Relaxed structures: Ge3SiO8

One point defect at a time was put into Ge3SiO8: O vacancy (site 3 of 4); Ge vacancy (site 2 of 3); Si-on-Ge antisite (site 3 of 3). The perfect cell has 24 atoms. Its lattice was held, and the atoms relaxed.

Ge3SiO8 (P2), relaxed in PBEsol (VASP):
{"group": "P2", "cell": {"a": 4.265, "b": 5.273, "c": 4.718, "beta": 90.67}, "sites": [["Ge", "1b", 0, 0.1541, 0.5], ["Ge", "1c", 0.5, 0.3417, 0], ["Ge", "1d", 0.5, 0.6639, 0.5], ["O", "2e", 0.2262, 0.8845, 0.6852], ["O", "2e", 0.2286, 0.104, 0.1664], ["O", "2e", 0.2562, 0.6214, 0.1637], ["O", "2e", 0.2703, 0.3873, 0.6677], ["Si", "1a", 0, 0.8458, 0]]}

A neutral O vacancy (site 3 of 4) in Ge3SiO8 (P2), 24-atom cell, relaxed in PBEsol (VASP):
23
Lattice="-4.2375 0 -4.6929 4.2924 0 -4.7424 4.265 -5.2731 -0.0248" pbc="T T T"
O 1.087 -1.994 -8.656
O 3.111 -3.279 -7.877
Ge 2.149 -1.789 -7.081
Ge 4.329 -4.378 -7.017
O 1.175 -3.239 -6.274
O 5.455 -3.207 -6.315
O 0.923 -0.641 -6.241
O 3.296 -4.726 -5.481
O 3.194 -1.984 -5.484
O -1.065 -2.01 -5.437
Si 4.382 -0.841 -4.868
Ge 6.421 -3.466 -4.813
Ge 2.114 -3.467 -4.676
Si 0.021 -0.863 -4.69
O 5.295 -4.776 -3.961
O 1.112 -2.022 -3.954
O 0.895 -4.785 -3.891
O 3.128 -3.274 -3.159
O -0.965 -0.636 -3.211
Ge 2.452 -1.46 -2.525
Ge 4.276 -4.473 -2.398
O 0.991 -0.588 -1.523
O 3.276 -4.769 -0.788

A neutral Ge vacancy (site 2 of 3) in Ge3SiO8 (P2), 24-atom cell, spin-polarized, relaxed in PBEsol (VASP):
23
Lattice="-4.2375 0 -4.6929 4.2924 0 -4.7424 4.265 -5.2731 -0.0248" pbc="T T T"
O 1.163 -1.996 -8.652
O 3.127 -3.27 -7.835
Ge 4.306 -4.532 -7.101
Ge 2.22 -1.843 -6.941
O 1.184 -3.235 -6.28
O 1.046 -0.65 -6.19
O 3.347 -4.774 -5.541
O -1.081 -1.996 -5.501
O 3.366 -1.926 -5.532
Ge 6.425 -3.412 -4.755
Si -0.018 -0.8 -4.732
Si 4.338 -0.8 -4.728
O 5.206 -4.662 -4.027
O 0.973 -4.774 -3.919
O 0.954 -1.926 -3.928
O 3.274 -0.65 -3.27
O 3.136 -3.235 -3.18
O -1.015 -0.569 -3.201
Ge 2.1 -1.843 -2.52
Ge 4.279 -4.412 -2.384
O 1.193 -3.27 -1.625
O 1.042 -0.569 -1.516
O 3.352 -4.662 -0.74

A neutral Si-on-Ge antisite (site 3 of 3) in Ge3SiO8 (P2), 24-atom cell, relaxed in PBEsol (VASP):
24
Lattice="-4.2375 0 -4.6929 4.2924 0 -4.7424 4.265 -5.2731 -0.0248" pbc="T T T"
O 1.157 -2.002 -8.664
O 3.195 -3.293 -7.846
Si 4.306 -4.486 -7.101
Ge 2.195 -1.781 -7.086
O 5.417 -3.293 -6.356
O 1.184 -3.226 -6.285
O 0.979 -0.574 -6.254
O 3.356 -4.703 -5.585
O -1.074 -2.002 -5.489
O 3.199 -1.978 -5.491
Ge 6.425 -3.476 -4.755
Ge 2.16 -3.482 -4.73
Si 0.031 -0.798 -4.748
Si 4.289 -0.798 -4.712
O 5.261 -4.723 -3.966
O 1.121 -1.978 -3.969
O 0.964 -4.703 -3.875
O 3.136 -3.226 -3.176
O -0.945 -0.607 -3.246
O 3.341 -0.574 -3.206
Ge 4.279 -4.466 -2.384
Ge 2.125 -1.781 -2.374
O 0.973 -0.607 -1.471
O 3.296 -4.723 -0.801
